Relaxed structures: Ti6RuAlC4

One point defect at a time was put into Ti6RuAlC4: C vacancy (site 2 of 2); Ru-on-Ti antisite (site 1 of 3); Ti vacancy (site 3 of 3). The perfect cell has 48 atoms. Its lattice was held, and the atoms relaxed.

Ti6RuAlC4 (P-6m2), relaxed in PBEsol:
{"group": "P-6m2", "cell": {"a": 3.025, "c": 18.126}, "sites": [["Al", "1a", 0, 0, 0], ["C", "2h", "1/3", "2/3", 0.1855], ["C", "2i", "2/3", "1/3", 0.3267], ["Ru", "1b", 0, 0, 0.5], ["Ti", "2g", 0, 0, 0.2564], ["Ti", "2h", "1/3", "2/3", 0.389], ["Ti", "2i", "2/3", "1/3", 0.1258]]}

Ti6RuAlC4 (P-6m2), relaxed in r2SCAN+rVV10:
{"group": "P-6m2", "cell": {"a": 3.042, "c": 18.188}, "sites": [["Al", "1a", 0, 0, 0], ["C", "2h", "1/3", "2/3", 0.1853], ["C", "2i", "2/3", "1/3", 0.3271], ["Ru", "1b", 0, 0, 0.5], ["Ti", "2g", 0, 0, 0.2566], ["Ti", "2h", "1/3", "2/3", 0.3896], ["Ti", "2i", "2/3", "1/3", 0.1255]]}

A neutral C vacancy (site 2 of 2) in Ti6RuAlC4 (P-6m2), 48-atom cell, relaxed in r2SCAN:
{"group": "P3m1", "cell": {"a": 6.096, "c": 18.225}, "sites": [["Al", "1c", "2/3", "1/3", 0.0002], ["Al", "3d", 0.166, 0.332, 0.9999], ["C", "1a", 0, 0, 0.3269], ["C", "1b", "1/3", "2/3", 0.1852], ["C", "1b", "1/3", "2/3", 0.8138], ["C", "3d", 0.0002, 0.5001, 0.3271], ["C", "3d", 0.3318, 0.1659, 0.8138], ["C", "3d", 0.3335, 0.1667, 0.1853], ["C", "3d", 0.5001, 0.0001, 0.6729], ["Ru", "1c", "2/3", "1/3", 0.5045], ["Ru", "3d", 0.1672, 0.3345, 0.5007], ["Ti", "1a", 0, 0, 0.1258], ["Ti", "1a", 0, 0, 0.8736], ["Ti", "1b", "1/3", "2/3", 0.3889], ["Ti", "1b", "1/3", "2/3", 0.6116], ["Ti", "1c", "2/3", "1/3", 0.2569], ["Ti", "1c", "2/3", "1/3", 0.7428], ["Ti", "3d", 0.1667, 0.3334, 0.2566], ["Ti", "3d", 0.1715, 0.3431, 0.7454], ["Ti", "3d", 0.3315, 0.1657, 0.3897], ["Ti", "3d", 0.3452, 0.1726, 0.6067], ["Ti", "3d", 0.5001, 0.0001, 0.1257], ["Ti", "3d", 0.5013, 0.0025, 0.8749]]}

A neutral C vacancy (site 2 of 2) in Ti6RuAlC4 (P-6m2), 48-atom cell, relaxed in PBEsol:
{"group": "P3m1", "cell": {"a": 6.051, "c": 18.126}, "sites": [["Al", "1c", "2/3", "1/3", 0.0003], ["Al", "3d", 0.1662, 0.3325, 0], ["C", "1a", 0, 0, 0.3266], ["C", "1b", "1/3", "2/3", 0.1854], ["C", "1b", "1/3", "2/3", 0.8138], ["C", "3d", 0.0001, 0.5, 0.3269], ["C", "3d", 0.3319, 0.1659, 0.8135], ["C", "3d", 0.3334, 0.1667, 0.1856], ["C", "3d", 0.5001, 0.0002, 0.6732], ["Ru", "1c", "2/3", "1/3", 0.5044], ["Ru", "3d", 0.1676, 0.3351, 0.5006], ["Ti", "1a", 0, 0, 0.1259], ["Ti", "1a", 0, 0, 0.8735], ["Ti", "1b", "1/3", "2/3", 0.3886], ["Ti", "1b", "1/3", "2/3", 0.6119], ["Ti", "1c", "2/3", "1/3", 0.2567], ["Ti", "1c", "2/3", "1/3", 0.743], ["Ti", "3d", 0.1667, 0.3334, 0.2565], ["Ti", "3d", 0.1713, 0.3426, 0.7454], ["Ti", "3d", 0.3315, 0.1658, 0.3893], ["Ti", "3d", 0.3447, 0.1723, 0.6073], ["Ti", "3d", 0.5001, 0.0001, 0.1259], ["Ti", "3d", 0.5012, 0.0023, 0.8747]]}

A neutral C vacancy (site 2 of 2) in Ti6RuAlC4 (P-6m2), 48-atom cell, relaxed in r2SCAN+rVV10:
{"group": "P3m1", "cell": {"a": 6.084, "c": 18.188}, "sites": [["Al", "1c", "2/3", "1/3", 0.0002], ["Al", "3d", 0.1661, 0.3322, 0.9999], ["C", "1a", 0, 0, 0.3269], ["C", "1b", "1/3", "2/3", 0.1852], ["C", "1b", "1/3", "2/3", 0.8138], ["C", "3d", 0.0002, 0.5001, 0.3272], ["C", "3d", 0.3318, 0.1659, 0.8137], ["C", "3d", 0.3335, 0.1667, 0.1853], ["C", "3d", 0.5001, 0.0001, 0.6729], ["Ru", "1c", "2/3", "1/3", 0.5043], ["Ru", "3d", 0.1671, 0.3343, 0.5007], ["Ti", "1a", 0, 0, 0.1256], ["Ti", "1a", 0, 0, 0.8737], ["Ti", "1b", "1/3", "2/3", 0.3892], ["Ti", "1b", "1/3", "2/3", 0.6114], ["Ti", "1c", "2/3", "1/3", 0.257], ["Ti", "1c", "2/3", "1/3", 0.7428], ["Ti", "3d", 0.1667, 0.3334, 0.2567], ["Ti", "3d", 0.1714, 0.3428, 0.7453], ["Ti", "3d", 0.3316, 0.1658, 0.3899], ["Ti", "3d", 0.3447, 0.1724, 0.6066], ["Ti", "3d", 0.5001, 0.0001, 0.1256], ["Ti", "3d", 0.5012, 0.0024, 0.875]]}

A neutral Ru-on-Ti antisite (site 1 of 3) in Ti6RuAlC4 (P-6m2), 48-atom cell, relaxed in r2SCAN:
{"group": "P3m1", "cell": {"a": 6.096, "c": 18.225}, "sites": [["Al", "1c", "2/3", "1/3", 0.9982], ["Al", "3d", 0.1631, 0.3262, 0.0025], ["C", "1a", 0, 0, 0.3251], ["C", "1a", 0, 0, 0.6736], ["C", "1b", "1/3", "2/3", 0.1839], ["C", "1b", "1/3", "2/3", 0.8159], ["C", "3d", 0.0001, 0.5001, 0.6734], ["C", "3d", 0.0005, 0.5002, 0.3265], ["C", "3d", 0.334, 0.167, 0.8154], ["C", "3d", 0.3365, 0.1683, 0.1854], ["Ru", "1a", 0, 0, 0.1221], ["Ru", "1c", "2/3", "1/3", 0.4993], ["Ru", "3d", 0.1662, 0.3325, 0.4996], ["Ti", "1a", 0, 0, 0.8744], ["Ti", "1b", "1/3", "2/3", 0.3887], ["Ti", "1b", "1/3", "2/3", 0.6112], ["Ti", "1c", "2/3", "1/3", 0.2549], ["Ti", "1c", "2/3", "1/3", 0.7441], ["Ti", "3d", 0.1652, 0.3304, 0.255], ["Ti", "3d", 0.1669, 0.3337, 0.7442], ["Ti", "3d", 0.3331, 0.1666, 0.6111], ["Ti", "3d", 0.3336, 0.1668, 0.3897], ["Ti", "3d", 0.5002, 0.0005, 0.8759], ["Ti", "3d", 0.5003, 0.0007, 0.1239]]}

A neutral Ru-on-Ti antisite (site 1 of 3) in Ti6RuAlC4 (P-6m2), 48-atom cell, relaxed in PBEsol:
{"group": "P3m1", "cell": {"a": 6.051, "c": 18.126}, "sites": [["Al", "1c", "2/3", "1/3", 0.9983], ["Al", "3d", 0.1636, 0.3272, 0.0024], ["C", "1a", 0, 0, 0.325], ["C", "1a", 0, 0, 0.674], ["C", "1b", "1/3", "2/3", 0.1841], ["C", "1b", "1/3", "2/3", 0.8157], ["C", "3d", 0, 0.5, 0.6738], ["C", "3d", 0.0004, 0.5002, 0.3261], ["C", "3d", 0.334, 0.167, 0.8153], ["C", "3d", 0.336, 0.168, 0.1853], ["Ru", "1a", 0, 0, 0.1231], ["Ru", "1c", "2/3", "1/3", 0.4994], ["Ru", "3d", 0.1664, 0.3329, 0.4996], ["Ti", "1a", 0, 0, 0.8744], ["Ti", "1b", "1/3", "2/3", 0.3884], ["Ti", "1b", "1/3", "2/3", 0.6116], ["Ti", "1c", "2/3", "1/3", 0.2546], ["Ti", "1c", "2/3", "1/3", 0.7443], ["Ti", "3d", 0.1654, 0.3309, 0.2549], ["Ti", "3d", 0.1669, 0.3338, 0.7444], ["Ti", "3d", 0.333, 0.1665, 0.6115], ["Ti", "3d", 0.3335, 0.1667, 0.3892], ["Ti", "3d", 0.5, 0.0001, 0.1238], ["Ti", "3d", 0.5002, 0.0004, 0.8758]]}

A neutral Ru-on-Ti antisite (site 1 of 3) in Ti6RuAlC4 (P-6m2), 48-atom cell, relaxed in r2SCAN+rVV10:
{"group": "P3m1", "cell": {"a": 6.084, "c": 18.188}, "sites": [["Al", "1c", "2/3", "1/3", 0.9983], ["Al", "3d", 0.1632, 0.3264, 0.0025], ["C", "1a", 0, 0, 0.3251], ["C", "1a", 0, 0, 0.6735], ["C", "1b", "1/3", "2/3", 0.1839], ["C", "1b", "1/3", "2/3", 0.8159], ["C", "3d", 0.0002, 0.5001, 0.6734], ["C", "3d", 0.0005, 0.5003, 0.3266], ["C", "3d", 0.334, 0.167, 0.8154], ["C", "3d", 0.3365, 0.1682, 0.1854], ["Ru", "1a", 0, 0, 0.1219], ["Ru", "1c", "2/3", "1/3", 0.4994], ["Ru", "3d", 0.1662, 0.3323, 0.4996], ["Ti", "1a", 0, 0, 0.8746], ["Ti", "1b", "1/3", "2/3", 0.3889], ["Ti", "1b", "1/3", "2/3", 0.611], ["Ti", "1c", "2/3", "1/3", 0.2549], ["Ti", "1c", "2/3", "1/3", 0.7441], ["Ti", "3d", 0.1653, 0.3305, 0.2551], ["Ti", "3d", 0.1669, 0.3337, 0.7442], ["Ti", "3d", 0.3331, 0.1666, 0.6109], ["Ti", "3d", 0.3336, 0.1668, 0.3899], ["Ti", "3d", 0.5002, 0.0004, 0.8761], ["Ti", "3d", 0.5003, 0.0006, 0.1238]]}

A neutral Ti vacancy (site 3 of 3) in Ti6RuAlC4 (P-6m2), 48-atom cell, relaxed in r2SCAN:
{"group": "P3m1", "cell": {"a": 6.096, "c": 18.225}, "sites": [["Al", "1a", 0, 0, 0.0002], ["Al", "3d", 0.5025, 0.0049, 0.9992], ["C", "1b", "1/3", "2/3", 0.3252], ["C", "1b", "1/3", "2/3", 0.6732], ["C", "1c", "2/3", "1/3", 0.1873], ["C", "1c", "2/3", "1/3", 0.8143], ["C", "3d", 0.1668, 0.3335, 0.8144], ["C", "3d", 0.1724, 0.3448, 0.1817], ["C", "3d", 0.3343, 0.1672, 0.6728], ["C", "3d", 0.3471, 0.1736, 0.3308], ["Ru", "1a", 0, 0, 0.499], ["Ru", "3d", 0.0215, 0.5108, 0.5006], ["Ti", "1a", 0, 0, 0.7431], ["Ti", "1b", "1/3", "2/3", 0.1237], ["Ti", "1b", "1/3", "2/3", 0.8746], ["Ti", "1c", "2/3", "1/3", 0.393], ["Ti", "1c", "2/3", "1/3", 0.6092], ["Ti", "3d", 0.1625, 0.3249, 0.3864], ["Ti", "3d", 0.1667, 0.3335, 0.6108], ["Ti", "3d", 0.3266, 0.1633, 0.1292], ["Ti", "3d", 0.3335, 0.1667, 0.8739], ["Ti", "3d", 0.5001, 0.0001, 0.7431], ["Ti", "3d", 0.5002, 0.0004, 0.2572]]}

A neutral Ti vacancy (site 3 of 3) in Ti6RuAlC4 (P-6m2), 48-atom cell, relaxed in PBEsol:
{"group": "P3m1", "cell": {"a": 6.051, "c": 18.126}, "sites": [["Al", "1a", 0, 0, 0.0002], ["Al", "3d", 0.5019, 0.0037, 0.9994], ["C", "1b", "1/3", "2/3", 0.3249], ["C", "1b", "1/3", "2/3", 0.6736], ["C", "1c", "2/3", "1/3", 0.1871], ["C", "1c", "2/3", "1/3", 0.8142], ["C", "3d", 0.1668, 0.3335, 0.8143], ["C", "3d", 0.1717, 0.3435, 0.1824], ["C", "3d", 0.3342, 0.1671, 0.6732], ["C", "3d", 0.3457, 0.1728, 0.3298], ["Ru", "1a", 0, 0, 0.4991], ["Ru", "3d", 0.02, 0.51, 0.5005], ["Ti", "1a", 0, 0, 0.7433], ["Ti", "1b", "1/3", "2/3", 0.1241], ["Ti", "1b", "1/3", "2/3", 0.8746], ["Ti", "1c", "2/3", "1/3", 0.3924], ["Ti", "1c", "2/3", "1/3", 0.6096], ["Ti", "3d", 0.1631, 0.3263, 0.3862], ["Ti", "3d", 0.1669, 0.3337, 0.6112], ["Ti", "3d", 0.327, 0.1635, 0.129], ["Ti", "3d", 0.3333, 0.1667, 0.8739], ["Ti", "3d", 0.5001, 0.0002, 0.7433], ["Ti", "3d", 0.5002, 0.0005, 0.2569]]}

A neutral Ti vacancy (site 3 of 3) in Ti6RuAlC4 (P-6m2), 48-atom cell, relaxed in r2SCAN+rVV10:
{"group": "P3m1", "cell": {"a": 6.084, "c": 18.188}, "sites": [["Al", "1a", 0, 0, 0.0002], ["Al", "3d", 0.5024, 0.0048, 0.9993], ["C", "1b", "1/3", "2/3", 0.3254], ["C", "1b", "1/3", "2/3", 0.6731], ["C", "1c", "2/3", "1/3", 0.1873], ["C", "1c", "2/3", "1/3", 0.8142], ["C", "3d", 0.1668, 0.3335, 0.8144], ["C", "3d", 0.1722, 0.3444, 0.182], ["C", "3d", 0.3343, 0.1671, 0.6727], ["C", "3d", 0.3467, 0.1733, 0.3307], ["Ru", "1a", 0, 0, 0.499], ["Ru", "3d", 0.0201, 0.51, 0.5006], ["Ti", "1a", 0, 0, 0.743], ["Ti", "1b", "1/3", "2/3", 0.1237], ["Ti", "1b", "1/3", "2/3", 0.8747], ["Ti", "1c", "2/3", "1/3", 0.3931], ["Ti", "1c", "2/3", "1/3", 0.609], ["Ti", "3d", 0.1626, 0.3252, 0.3867], ["Ti", "3d", 0.1668, 0.3336, 0.6105], ["Ti", "3d", 0.3266, 0.1633, 0.1291], ["Ti", "3d", 0.3335, 0.1667, 0.874], ["Ti", "3d", 0.5001, 0.0001, 0.743], ["Ti", "3d", 0.5002, 0.0004, 0.2573]]}
